Relaxed structures: TiO2

In TiO2, every Ti atom was replaced by Ge or Sn. Each began in the structure of TiO2, and the atoms and the lattice relaxed within its symmetry.

TiO2 (P3221), relaxed in PBE+U (Quantum ESPRESSO):
{"group": "P3_221", "cell": {"a": 5.786, "c": 6.357}, "sites": [["O", "6c", 0.2116, 0.7857, 0.5011], ["Ti", "3a", 0, 0.4993, "1/3"]]}

SnO2 (P3221), relaxed in PBE+U (Quantum ESPRESSO):
{"group": "P3_221", "cell": {"a": 5.461, "c": 6.378}, "sites": [["O", "6c", 0.0715, 0.6815, 0.584], ["Sn", "3a", 0, 0.4419, "1/3"]]}
